Relaxed structures from a DFT study of interstitial Ta in Si3N4 (P63/m)

They can include metastable forms and reference structures, such as a clean host or a free molecule. Learned potentials proposed many of the starting structures, and made any amorphous part.

A periodic cell (N96Si72Ta, charge +3, atomic moments summing to 1.5 μB), relaxed in r2SCAN:
169
Lattice="0 13.1731 0 11.4083 6.5866 0 -3.8028 6.5866 -11.6244" pbc="T T T"
N -2.43 8.559 -10.886
N 1.019 11.002 -10.908
N 3.805 10.976 -10.904
Si -2.214 11.651 -10.908
Si 5.393 11.652 -10.882
Si 2.425 12.017 -10.908
N -2.389 13.376 -10.908
N 5.211 13.376 -10.886
N 1.371 15.141 -10.908
Si 7.395 15.849 -10.882
Si -0.211 15.851 -10.908
N -2.781 17.584 -10.886
N 0 17.567 -10.904
N 4.817 17.579 -10.899
N 7.603 17.563 -10.904
Si 1.591 18.247 -10.897
Si -1.38 18.604 -10.882
Si 6.219 18.6 -10.897
N 1.408 19.971 -10.899
N 5.183 21.728 -10.899
Si 3.599 22.432 -10.897
Si 0.211 10.496 -9.461
N -1.373 11.2 -9.458
N 2.394 12.97 -9.458
Si -2.423 14.328 -9.461
Si 2.212 14.693 -9.461
N -1.021 15.348 -9.458
N -1.413 6.384 -9.435
Si -1.589 8.108 -9.435
N 0.002 8.783 -9.439
N 2.788 8.766 -9.444
N 6.235 11.204 -9.435
Si 5.181 14.329 -9.435
N 6.586 15.344 -9.435
N 3.801 15.37 -9.439
Si 4.007 17.087 -9.446
N 2.422 17.79 -9.444
N 6.198 19.548 -9.445
Si 1.387 20.919 -9.446
Si 6.015 21.272 -9.446
N 7.605 21.952 -9.439
Si 7.817 23.668 -9.435
Si -1.386 5.433 -7.989
N -2.421 8.566 -7.981
Si 3.598 9.262 -7.997
N 1.017 11.007 -8
N 3.807 10.979 -7.984
Si -2.22 11.65 -8.024
Si 5.399 11.656 -7.989
Si 2.428 12.011 -8.024
N -2.384 13.375 -7.999
N 5.201 13.379 -7.981
N 1.368 15.137 -7.999
Si 7.396 15.842 -7.989
Si -0.208 15.857 -8.024
N -0.003 17.567 -7.984
N 4.816 17.585 -7.99
N 7.605 17.56 -7.984
Si 1.588 18.244 -7.997
Si 6.222 18.599 -7.997
N 1.414 19.969 -7.989
N 5.179 21.724 -7.989
N 8.629 24.16 -7.981
Si 0.201 10.493 -6.576
N -1.375 11.213 -6.551
N 2.385 12.962 -6.551
Si 2.22 14.687 -6.576
N -1.01 15.344 -6.551
Si 8.987 20.925 -6.576
N -1.416 6.39 -6.534
Si 1.391 7.745 -6.547
Si -1.59 8.113 -6.536
N 0.009 8.792 -6.516
N 2.775 8.788 -6.536
Si 7.821 10.493 -6.536
N 6.242 11.204 -6.534
Si 5.177 14.326 -6.536
N 6.582 15.338 -6.533
N 3.789 15.371 -6.516
Si 4.005 17.091 -6.547
N 2.41 17.768 -6.536
N 6.223 19.549 -6.536
Si 6.012 21.269 -6.547
N 7.61 21.942 -6.516
N 0.001 4.417 -5.077
Si 1.605 5.085 -5.09
Si -1.396 5.449 -5.088
N 1.426 6.799 -5.09
N 5.176 8.538 -5.09
Si 3.602 9.24 -5.09
N 3.825 10.963 -5.077
N 8.646 10.968 -5.078
N 0.953 11.14 -5.071
Si 5.417 11.657 -5.088
Si 2.505 12.011 -5.12
N 5.176 13.375 -5.077
N 1.284 15.014 -5.071
N 8.995 15.176 -5.077
Si 7.387 15.826 -5.087
Si -0.247 15.922 -5.12
N 4.807 17.595 -5.09
N 7.582 17.552 -5.077
Si 9.15 18.171 -5.12
Si 6.202 18.606 -5.09
N 9.171 19.951 -5.071
Ta 0 13.173 -4.359
N 2.413 4.583 -3.641
N 6.233 6.385 -3.641
Si 1.396 7.724 -3.631
Si 5.991 8.102 -3.631
N -0.001 8.756 -3.642
N 2.763 8.791 -3.641
N 7.583 8.796 -3.642
Si 0.247 10.423 -3.599
Si 7.806 10.519 -3.629
N 6.233 11.221 -3.629
N 2.238 12.982 -3.648
N 9.982 12.96 -3.629
Si 5.207 14.326 -3.628
Si 9.804 14.674 -3.628
Si 2.258 14.762 -3.599
N -0.953 15.206 -3.648
N 6.602 15.338 -3.629
N 3.826 15.38 -3.642
Si 4.021 17.106 -3.632
N 10.124 17.917 -3.648
Si 8.904 20.921 -3.599
N -0.009 4.38 -2.203
Si 1.59 5.06 -2.183
Si 6.231 5.433 -2.183
N 1.416 6.783 -2.185
N 5.166 8.555 -2.185
Si 3.587 9.266 -2.183
N 1.01 11.002 -2.168
N 3.798 10.991 -2.203
N 8.633 10.971 -2.183
Si 5.396 11.664 -2.172
Si 10.017 12.014 -2.172
N 5.185 13.384 -2.183
N 1.375 15.133 -2.167
N 8.998 15.164 -2.183
Si 7.403 15.841 -2.172
N 4.826 17.594 -2.186
N 7.619 17.561 -2.203
N 9.024 19.97 -2.168
Si -0.201 2.68 -2.143
Si 2.422 12.008 -2.143
Si 9.188 18.245 -2.143
Si 4.012 3.917 -0.73
N 2.421 4.606 -0.738
N 6.208 6.379 -0.738
Si 1.386 7.739 -0.73
Si 8.98 7.748 -0.695
Si 6.01 8.102 -0.73
N 0.003 8.779 -0.735
N 2.779 8.773 -0.738
N 7.602 8.78 -0.735
N 10.391 8.753 -0.719
Si 0.209 10.489 -0.695
Si 7.81 10.497 -0.722
N 6.229 11.208 -0.729
N 2.384 12.97 -0.72
N 9.995 12.963 -0.73
Si 5.187 14.333 -0.722
Si 2.22 14.695 -0.695
Si 9.82 14.688 -0.722
N 6.593 15.347 -0.729
N 3.803 15.372 -0.735
N 10.041 17.795 -0.72

A periodic cell (N96Si72Ta, charge +1, atomic moments summing to 1.3 μB), relaxed in r2SCAN:
169
Lattice="0 13.1731 0 11.4083 6.5866 0 -3.8028 6.5866 -11.6244" pbc="T T T"
N -2.437 8.545 -10.881
N 1.011 11.002 -10.911
N 3.793 10.971 -10.887
Si 5.379 11.642 -10.867
Si -2.211 11.658 -10.905
Si 2.419 12.013 -10.903
N -2.386 13.382 -10.91
N 5.224 13.374 -10.889
N 1.374 15.135 -10.913
Si -0.205 15.847 -10.903
Si 7.396 15.862 -10.869
N -2.785 17.592 -10.885
N 0.009 17.562 -10.894
N 4.821 17.585 -10.897
N 7.607 17.573 -10.894
Si 1.599 18.244 -10.895
Si -1.37 18.597 -10.872
Si 6.22 18.609 -10.895
N 1.411 19.968 -10.898
N 5.174 21.724 -10.895
Si 3.589 22.427 -10.894
Si 0.207 10.498 -9.459
N -1.376 11.203 -9.457
N 2.394 12.965 -9.455
Si -2.421 14.332 -9.458
Si 2.214 14.689 -9.461
N -1.018 15.35 -9.455
N 3.805 15.367 -9.454
N 7.604 21.957 -9.45
N -1.406 6.377 -9.428
Si -1.592 8.101 -9.428
N -0.003 8.781 -9.449
N 2.781 8.761 -9.443
N 6.226 11.202 -9.423
Si 5.187 14.329 -9.433
N 6.587 15.353 -9.427
Si 4.014 17.086 -9.444
N 2.43 17.789 -9.444
N 6.198 19.555 -9.443
Si 1.381 20.915 -9.443
Si 6.012 21.278 -9.443
Si 7.811 23.674 -9.431
Si -1.382 5.427 -7.978
N -2.427 8.557 -7.979
Si 3.591 9.261 -7.992
N 1.018 10.994 -8.01
N 3.8 10.979 -7.982
Si -2.211 11.659 -8.008
Si 5.391 11.657 -7.975
Si 2.417 12.018 -8.004
N -2.397 13.383 -8.008
N 5.211 13.381 -7.981
N 1.379 15.145 -8.013
Si -0.206 15.846 -8.005
Si 7.398 15.849 -7.977
N 0.001 17.562 -7.986
N 4.824 17.585 -7.993
N 7.608 17.565 -7.987
Si 1.593 18.241 -7.993
Si 6.224 18.605 -7.993
N 1.407 19.964 -7.993
N 5.175 21.731 -7.992
N 8.623 24.169 -7.981
Si 0.209 10.484 -6.567
N -1.366 11.215 -6.555
Si 2.226 14.705 -6.569
N -1.019 15.341 -6.551
Si 8.975 20.922 -6.564
N -1.417 6.378 -6.527
Si 1.385 7.737 -6.541
Si -1.592 8.102 -6.532
N -0.002 8.773 -6.542
N 2.784 8.762 -6.539
Si 7.811 10.499 -6.534
N 6.231 11.212 -6.523
N 2.381 12.972 -6.547
Si 5.187 14.334 -6.534
N 6.594 15.345 -6.525
N 3.812 15.376 -6.549
Si 4.016 17.092 -6.542
N 2.431 17.796 -6.541
N 6.194 19.552 -6.538
Si 6.006 21.276 -6.541
N 7.596 21.958 -6.542
N -0.009 4.39 -5.078
Si 1.59 5.061 -5.091
Si -1.387 5.43 -5.079
N 1.411 6.787 -5.086
N 5.17 8.556 -5.085
Si 3.588 9.267 -5.09
N 1.044 10.95 -5.119
N 3.804 10.988 -5.075
N 8.628 10.983 -5.077
Si 5.395 11.665 -5.077
Si 2.416 12.005 -5.114
N 5.194 13.386 -5.076
N 1.404 15.206 -5.136
N 8.988 15.153 -5.075
Si 7.396 15.844 -5.075
Si -0.196 15.851 -5.118
N 4.824 17.583 -5.083
N 7.615 17.559 -5.078
Si 9.191 18.25 -5.119
Si 6.228 18.601 -5.088
N 8.976 19.971 -5.109
Si 0.237 10.461 -3.673
Si 2.171 14.707 -3.669
N 10.091 17.872 -3.651
Si 8.946 20.923 -3.664
N 2.421 4.605 -3.634
N 6.218 6.381 -3.634
Si 1.388 7.733 -3.637
Si 6.004 8.101 -3.639
N 0 8.77 -3.629
N 2.775 8.776 -3.633
N 7.594 8.793 -3.635
Si 7.808 10.512 -3.629
N 6.232 11.214 -3.626
N 2.29 12.947 -3.626
N 9.992 12.967 -3.628
Si 5.175 14.335 -3.626
Si 9.81 14.684 -3.626
N -0.961 15.266 -3.631
N 3.776 15.36 -3.627
N 6.58 15.352 -3.624
Si 4.01 17.08 -3.636
Ta 0 13.173 -2.906
N -0.001 4.404 -2.183
Si 1.597 5.075 -2.186
Si 6.233 5.424 -2.186
N 1.415 6.793 -2.184
N 5.176 8.546 -2.186
Si 3.6 9.248 -2.183
N 3.814 10.967 -2.177
N 8.633 10.984 -2.179
N 0.961 11.081 -2.18
Si 5.404 11.659 -2.173
Si 10.019 12.028 -2.175
N 5.19 13.379 -2.178
N 1.317 15.061 -2.161
N 8.986 15.155 -2.178
Si 7.397 15.852 -2.175
N 4.828 17.581 -2.188
N 7.631 17.572 -2.184
N 9.118 19.985 -2.186
Si -0.237 2.712 -2.139
Si 2.462 12.01 -2.148
Si 9.236 18.225 -2.143
Si 4.011 3.916 -0.736
N 2.42 4.607 -0.737
N 6.214 6.374 -0.736
Si 1.387 7.743 -0.733
Si 8.992 7.755 -0.698
Si 6.013 8.095 -0.735
N 0.009 8.784 -0.734
N 2.78 8.776 -0.735
N 7.604 8.772 -0.737
N 10.363 8.81 -0.693
Si 0.195 10.496 -0.694
Si 7.819 10.493 -0.722
N 6.238 11.204 -0.726
N 2.432 12.962 -0.703
N 9.997 12.973 -0.726
Si 5.179 14.332 -0.723
Si 2.216 14.683 -0.692
Si 9.818 14.698 -0.721
N 3.793 15.374 -0.734
N 6.584 15.35 -0.729
N 10.004 17.727 -0.676

A periodic cell (N96Si72Ta, charge -1), relaxed in r2SCAN:
169
Lattice="0 13.1731 0 11.4083 6.5866 0 -3.8028 6.5866 -11.6244" pbc="T T T"
N -2.44 8.553 -10.874
N 1.007 11.003 -10.912
N 3.784 10.972 -10.878
Si 5.376 11.638 -10.867
Si -2.209 11.663 -10.907
Si 2.412 12.016 -10.907
N -2.383 13.386 -10.911
N 5.221 13.37 -10.874
N 1.376 15.131 -10.912
Si -0.203 15.841 -10.907
Si 7.391 15.872 -10.867
N -2.781 17.596 -10.875
N 0.015 17.551 -10.877
N 4.811 17.603 -10.893
N 7.61 17.584 -10.877
Si 1.6 18.239 -10.895
Si -1.358 18.597 -10.867
Si 6.221 18.612 -10.895
N 1.432 19.965 -10.893
N 5.166 21.712 -10.893
Si 3.588 22.428 -10.895
N -0.003 8.777 -9.45
Si 0.206 10.494 -9.462
N -1.372 11.208 -9.459
N 2.388 12.967 -9.459
Si -2.423 14.334 -9.462
Si 2.217 14.691 -9.462
N -1.015 15.344 -9.459
N 3.808 15.368 -9.451
N 7.603 21.96 -9.451
N -1.4 6.378 -9.417
Si -1.596 8.1 -9.43
N 2.78 8.763 -9.44
N 6.223 11.197 -9.417
Si 5.191 14.327 -9.43
N 6.585 15.358 -9.417
Si 4.014 17.087 -9.445
N 2.43 17.786 -9.44
N 6.198 19.557 -9.44
Si 1.383 20.913 -9.445
Si 6.012 21.279 -9.445
Si 7.813 23.678 -9.43
Si -1.38 5.426 -7.973
N -2.43 8.552 -7.977
Si 3.591 9.26 -7.991
N 1.02 10.988 -8.019
N 3.797 10.978 -7.985
Si -2.206 11.66 -8.006
Si 5.389 11.655 -7.974
Si 2.414 12.019 -8.006
N -2.402 13.382 -8.018
N 5.217 13.379 -7.977
N 1.382 15.149 -8.019
Si -0.208 15.841 -8.006
Si 7.4 15.852 -7.973
N 0.003 17.559 -7.985
N 4.826 17.584 -7.995
N 7.609 17.569 -7.985
Si 1.594 18.24 -7.991
Si 6.223 18.607 -7.991
N 1.408 19.962 -7.995
N 5.176 21.733 -7.995
N 8.621 24.175 -7.977
N -0.004 8.763 -6.558
Si 0.215 10.475 -6.568
N -1.362 11.207 -6.561
N 2.384 12.976 -6.562
Si 2.229 14.708 -6.569
N -1.022 15.337 -6.561
N 3.822 15.374 -6.559
Si 8.964 20.923 -6.568
N 7.591 21.969 -6.558
N -1.42 6.374 -6.524
Si 1.385 7.734 -6.541
Si -1.594 8.097 -6.529
N 2.795 8.743 -6.543
Si 7.809 10.505 -6.529
N 6.23 11.215 -6.524
Si 5.193 14.331 -6.529
N 6.599 15.343 -6.524
Si 4.018 17.091 -6.541
N 2.44 17.808 -6.543
N 6.174 19.555 -6.543
Si 6.006 21.28 -6.541
N 1.088 10.885 -5.152
N 1.437 15.261 -5.153
N 8.883 19.961 -5.151
N -0.008 4.387 -5.092
Si 1.586 5.06 -5.088
Si -1.383 5.425 -5.073
N 1.405 6.791 -5.085
N 5.179 8.561 -5.085
Si 3.589 9.27 -5.088
N 3.804 10.987 -5.092
N 8.619 10.996 -5.074
Si 5.39 11.658 -5.073
Si 2.397 12.011 -5.115
N 5.213 13.384 -5.074
N 8.984 15.14 -5.074
Si -0.192 15.831 -5.115
Si 7.401 15.849 -5.073
N 4.825 17.58 -5.085
N 7.613 17.559 -5.091
Si 9.203 18.265 -5.115
Si 6.233 18.603 -5.089
Si 0.237 10.542 -3.676
N 2.351 12.95 -3.651
Si 2.158 14.694 -3.677
Si 9.013 20.87 -3.676
N 2.428 4.623 -3.633
N 6.191 6.377 -3.633
Si 1.377 7.752 -3.638
Si 6.026 8.105 -3.638
N 0.002 8.803 -3.639
N 2.79 8.759 -3.633
N 7.624 8.769 -3.639
Si 7.811 10.487 -3.624
N 6.224 11.196 -3.624
N 10.008 12.966 -3.624
Si 5.176 14.338 -3.624
Si 9.829 14.694 -3.624
N -0.982 15.322 -3.65
N 3.782 15.36 -3.639
N 6.584 15.358 -3.624
Si 4.006 17.075 -3.638
N 10.04 17.836 -3.65
Ta 0.001 13.174 -2.902
N -0.003 4.369 -2.172
Si 1.579 5.066 -2.187
Si 6.231 5.421 -2.187
N 1.4 6.794 -2.187
N 5.184 8.564 -2.188
Si 3.597 9.273 -2.187
N 0.982 11.023 -2.162
N 3.784 10.992 -2.172
N 8.618 11.001 -2.178
Si 5.383 11.655 -2.174
Si 10.032 12.008 -2.174
N 5.217 13.382 -2.178
N 1.37 15.099 -2.161
N 8.981 15.137 -2.178
Si 7.402 15.857 -2.174
N 4.824 17.575 -2.188
N 7.626 17.573 -2.173
N 9.058 19.983 -2.161
Si -0.237 2.63 -2.134
Si 2.395 12.064 -2.135
Si 9.249 18.239 -2.135
Si 4.007 3.911 -0.739
N 2.424 4.62 -0.737
N 6.195 6.376 -0.738
Si 1.383 7.748 -0.738
Si 9.011 7.749 -0.696
Si 6.018 8.101 -0.739
N 0.008 8.785 -0.72
N 2.789 8.764 -0.737
N 7.604 8.773 -0.72
N 10.32 8.875 -0.659
Si 0.192 10.515 -0.696
Si 7.819 10.49 -0.723
N 6.229 11.199 -0.726
N 2.527 12.973 -0.659
N 10.004 12.969 -0.726
Si 5.175 14.33 -0.723
Si 2.205 14.668 -0.696
Si 9.822 14.7 -0.723
N 3.796 15.374 -0.72
N 6.584 15.352 -0.726
N 9.972 17.673 -0.66

A periodic cell (N96Si72Ta, atomic moments summing to 0.6 μB), relaxed in r2SCAN:
169
Lattice="0 13.1731 0 11.4083 6.5866 0 -3.8028 6.5866 -11.6244" pbc="T T T"
N -2.437 8.553 -10.875
N 1.012 11.005 -10.913
N 3.79 10.974 -10.885
Si 5.38 11.643 -10.867
Si -2.209 11.658 -10.907
Si 2.416 12.018 -10.907
N -2.384 13.381 -10.913
N 5.22 13.373 -10.875
N 1.372 15.134 -10.913
Si -0.207 15.844 -10.907
Si 7.393 15.866 -10.867
N -2.783 17.593 -10.875
N 0.01 17.556 -10.885
N 4.813 17.594 -10.895
N 7.608 17.578 -10.885
Si 1.597 18.242 -10.896
Si -1.364 18.598 -10.867
Si 6.22 18.608 -10.896
N 1.422 19.967 -10.894
N 5.173 21.718 -10.895
Si 3.592 22.429 -10.896
N -0.002 8.78 -9.45
Si 0.207 10.497 -9.463
N -1.375 11.203 -9.458
N 2.393 12.968 -9.458
Si -2.422 14.332 -9.463
Si 2.214 14.691 -9.463
N -1.019 15.349 -9.458
N 3.805 15.368 -9.45
N 7.605 21.958 -9.45
N -1.404 6.378 -9.419
Si -1.593 8.101 -9.428
N 2.783 8.762 -9.443
N 6.225 11.199 -9.419
Si 5.189 14.33 -9.427
N 6.586 15.355 -9.419
Si 4.013 17.086 -9.443
N 2.429 17.789 -9.443
N 6.196 19.556 -9.444
Si 1.382 20.915 -9.443
Si 6.013 21.279 -9.443
Si 7.812 23.675 -9.428
Si -1.381 5.428 -7.973
N -2.428 8.557 -7.978
Si 3.592 9.261 -7.993
N 1.019 10.991 -8.017
N 3.8 10.979 -7.986
Si -2.21 11.659 -8.009
Si 5.391 11.655 -7.973
Si 2.416 12.017 -8.009
N -2.399 13.382 -8.017
N 5.212 13.379 -7.978
N 1.38 15.147 -8.017
Si -0.207 15.845 -8.009
Si 7.398 15.85 -7.973
N 0.001 17.562 -7.986
N 4.823 17.585 -7.993
N 7.608 17.567 -7.986
Si 1.592 18.24 -7.993
Si 6.224 18.605 -7.993
N 1.41 19.964 -7.993
N 5.176 21.731 -7.993
N 8.624 24.171 -7.978
N -0.003 8.769 -6.551
Si 0.213 10.48 -6.57
N -1.366 11.207 -6.561
N 2.385 12.973 -6.561
Si 2.226 14.704 -6.569
N -1.02 15.34 -6.561
N 3.816 15.373 -6.551
Si 8.97 20.922 -6.57
N 7.595 21.964 -6.551
N -1.419 6.379 -6.524
Si 1.386 7.738 -6.541
Si -1.594 8.102 -6.53
N 2.792 8.753 -6.541
Si 7.813 10.503 -6.53
N 6.233 11.212 -6.524
Si 5.189 14.329 -6.53
N 6.594 15.342 -6.524
Si 4.014 17.09 -6.541
N 2.433 17.801 -6.542
N 6.184 19.552 -6.542
Si 6.009 21.277 -6.541
N -0.006 4.397 -5.088
Si 1.591 5.068 -5.089
Si -1.387 5.432 -5.074
N 1.41 6.794 -5.085
N 5.179 8.556 -5.085
Si 3.593 9.262 -5.089
N 1.065 10.93 -5.142
N 3.81 10.98 -5.088
N 8.626 10.988 -5.073
Si 5.397 11.658 -5.075
Si 2.42 12.002 -5.125
N 5.202 13.382 -5.073
N 1.409 15.217 -5.142
N 8.988 15.15 -5.073
Si 7.397 15.843 -5.074
Si -0.196 15.855 -5.125
N 4.82 17.584 -5.085
N 7.603 17.557 -5.089
Si 9.184 18.25 -5.125
Si 6.224 18.604 -5.089
N 8.934 19.959 -5.142
Si 0.233 10.531 -3.671
N 2.32 12.948 -3.657
Si 2.171 14.696 -3.671
N -0.965 15.296 -3.657
N 10.052 17.863 -3.657
Si 9.004 20.879 -3.67
N 2.421 4.61 -3.634
N 6.205 6.378 -3.634
Si 1.379 7.751 -3.638
Si 6.023 8.104 -3.638
N 0.004 8.804 -3.635
N 2.782 8.772 -3.633
N 7.622 8.768 -3.635
Si 7.812 10.488 -3.625
N 6.229 11.199 -3.623
N 10.003 12.968 -3.623
Si 5.176 14.337 -3.625
Si 9.828 14.695 -3.625
N 3.782 15.362 -3.635
N 6.584 15.353 -3.622
Si 4.006 17.078 -3.638
Ta 0 13.173 -2.908
N -0.005 4.369 -2.177
Si 1.58 5.065 -2.187
Si 6.232 5.423 -2.187
N 1.405 6.792 -2.189
N 5.179 8.561 -2.189
Si 3.596 9.273 -2.187
N 3.786 10.993 -2.177
N 8.626 10.988 -2.179
N 0.964 11.051 -2.155
Si 5.385 11.657 -2.174
Si 10.029 12.009 -2.174
N 5.203 13.382 -2.178
N 1.356 15.07 -2.155
N 8.988 15.15 -2.178
Si 7.402 15.855 -2.174
N 4.824 17.581 -2.19
N 7.627 17.572 -2.177
N 9.088 19.986 -2.155
Si -0.233 2.642 -2.142
Si 2.404 12.055 -2.142
Si 9.237 18.237 -2.142
Si 4.011 3.917 -0.738
N 2.42 4.61 -0.739
N 6.206 6.378 -0.739
Si 1.387 7.741 -0.738
Si 8.989 7.758 -0.687
Si 6.011 8.102 -0.738
N 0.006 8.776 -0.724
N 2.782 8.773 -0.739
N 7.598 8.78 -0.724
N 10.344 8.829 -0.67
Si 0.196 10.492 -0.687
Si 7.815 10.498 -0.723
N 6.229 11.204 -0.727
N 2.474 12.974 -0.67
N 9.998 12.966 -0.727
Si 5.184 14.33 -0.723
Si 2.224 14.683 -0.687
Si 9.818 14.692 -0.723
N 6.589 15.35 -0.727
N 3.804 15.376 -0.724
N 9.999 17.717 -0.67

A periodic cell (N96Si72Ta, charge +2, atomic moments summing to 2 μB), relaxed in r2SCAN:
169
Lattice="0 13.1731 0 11.4083 6.5866 0 -3.8028 6.5866 -11.6244" pbc="T T T"
N -2.438 8.548 -10.893
N 1.013 11 -10.908
N 3.797 10.974 -10.899
Si 5.384 11.647 -10.872
Si -2.213 11.658 -10.901
Si 2.419 12.015 -10.901
N -2.388 13.383 -10.907
N 5.225 13.375 -10.893
N 1.375 15.138 -10.908
Si -0.206 15.848 -10.901
Si 7.394 15.861 -10.872
N -2.787 17.597 -10.893
N 0.007 17.562 -10.899
N 4.822 17.581 -10.899
N 7.605 17.572 -10.899
Si 1.597 18.243 -10.894
Si -1.37 18.599 -10.872
Si 6.219 18.608 -10.894
N 1.406 19.967 -10.899
N 5.181 21.733 -10.899
Si 3.592 22.429 -10.893
N -0.002 8.781 -9.452
Si 0.207 10.497 -9.455
N -1.377 11.203 -9.453
N 2.395 12.966 -9.453
Si -2.421 14.332 -9.454
Si 2.214 14.691 -9.454
N -1.018 15.351 -9.453
N 3.805 15.368 -9.452
N 7.605 21.958 -9.452
N -1.408 6.381 -9.432
Si -1.592 8.105 -9.434
N 2.784 8.761 -9.444
N 6.23 11.202 -9.432
Si 5.185 14.329 -9.434
N 6.586 15.351 -9.431
Si 4.013 17.086 -9.444
N 2.429 17.791 -9.444
N 6.195 19.555 -9.444
Si 1.382 20.915 -9.443
Si 6.014 21.279 -9.443
Si 7.815 23.673 -9.434
Si -1.382 5.428 -7.982
N -2.426 8.558 -7.984
Si 3.593 9.262 -7.993
N 1.019 10.997 -8.005
N 3.8 10.979 -7.984
Si -2.211 11.656 -8.002
Si 5.391 11.656 -7.982
Si 2.42 12.018 -8.002
N -2.395 13.379 -8.005
N 5.211 13.381 -7.984
N 1.376 15.145 -8.005
Si -0.209 15.847 -8.002
Si 7.399 15.85 -7.982
N 0 17.562 -7.984
N 4.822 17.586 -7.993
N 7.608 17.566 -7.984
Si 1.592 18.241 -7.993
Si 6.224 18.605 -7.993
N 1.411 19.965 -7.992
N 5.176 21.73 -7.992
N 8.624 24.169 -7.984
Si 0.211 10.486 -6.565
Si 2.222 14.7 -6.565
Si 8.976 20.921 -6.565
N -1.414 6.378 -6.529
Si 1.387 7.738 -6.543
Si -1.59 8.102 -6.536
N 0.001 8.775 -6.538
N 2.784 8.766 -6.538
Si 7.811 10.499 -6.536
N -1.365 11.212 -6.544
N 6.23 11.209 -6.529
N 2.381 12.972 -6.544
Si 5.187 14.332 -6.536
N -1.016 15.336 -6.544
N 6.593 15.347 -6.529
N 3.808 15.373 -6.538
Si 4.014 17.092 -6.543
N 2.425 17.787 -6.538
N 6.2 19.553 -6.538
Si 6.008 21.277 -6.543
N 7.599 21.958 -6.538
N -0.008 4.381 -5.068
Si 1.589 5.06 -5.089
Si -1.387 5.426 -5.085
N 1.413 6.784 -5.087
N 5.169 8.558 -5.087
Si 3.587 9.267 -5.089
N 1.032 10.966 -5.104
N 3.798 10.99 -5.068
N 8.631 10.978 -5.078
Si 5.393 11.662 -5.085
Si 2.413 12.009 -5.114
N 5.191 13.383 -5.078
N 1.396 15.171 -5.104
N 8.994 15.159 -5.078
Si -0.198 15.845 -5.114
Si 7.403 15.845 -5.085
N 4.827 17.592 -5.088
N 7.619 17.563 -5.068
Si 9.193 18.253 -5.114
Si 6.232 18.607 -5.089
N 8.981 19.971 -5.104
Si 0.242 10.437 -3.667
Si 2.249 14.751 -3.667
Si 8.918 20.919 -3.667
N 2.419 4.595 -3.631
N 6.22 6.384 -3.631
Si 1.393 7.727 -3.64
Si 5.996 8.104 -3.64
N -0.002 8.759 -3.627
N 2.77 8.781 -3.631
N 7.587 8.796 -3.626
Si 7.807 10.516 -3.631
N 6.231 11.218 -3.631
N 2.268 12.977 -3.62
N 9.986 12.961 -3.631
Si 5.203 14.328 -3.631
Si 9.806 14.677 -3.631
N -0.964 15.235 -3.619
N 6.599 15.341 -3.631
N 3.824 15.379 -3.627
Si 4.02 17.103 -3.64
N 10.104 17.894 -3.62
Ta 0 13.173 -2.906
N 0.002 4.415 -2.186
Si 1.602 5.083 -2.182
Si 6.205 5.433 -2.182
N 1.423 6.799 -2.181
N 5.177 8.542 -2.181
Si 3.601 9.245 -2.182
N 3.822 10.965 -2.186
N 8.638 10.979 -2.182
N 0.964 11.111 -2.193
Si 5.413 11.657 -2.173
Si 10.015 12.033 -2.173
N 5.189 13.376 -2.181
N 1.304 15.039 -2.193
N 8.989 15.165 -2.181
Si 7.388 15.831 -2.173
N 4.809 17.593 -2.182
N 7.585 17.555 -2.186
N 9.14 19.957 -2.192
Si -0.242 2.737 -2.145
Si 2.49 12.015 -2.145
Si 9.16 18.183 -2.145
Si 4.005 3.915 -0.727
N 2.414 4.601 -0.735
N 6.217 6.377 -0.735
Si 1.387 7.747 -0.727
Si 8.995 7.751 -0.699
Si 6.015 8.098 -0.727
N 0.008 8.793 -0.745
N 2.777 8.783 -0.735
N 7.611 8.77 -0.745
N 10.377 8.795 -0.708
Si 0.198 10.502 -0.699
Si 7.821 10.493 -0.723
N 6.24 11.202 -0.725
N 2.427 12.963 -0.708
N 9.995 12.976 -0.725
Si 5.176 14.327 -0.723
Si 2.215 14.681 -0.699
Si 9.819 14.701 -0.723
N 6.582 15.342 -0.725
N 3.789 15.371 -0.745
N 10.012 17.763 -0.708
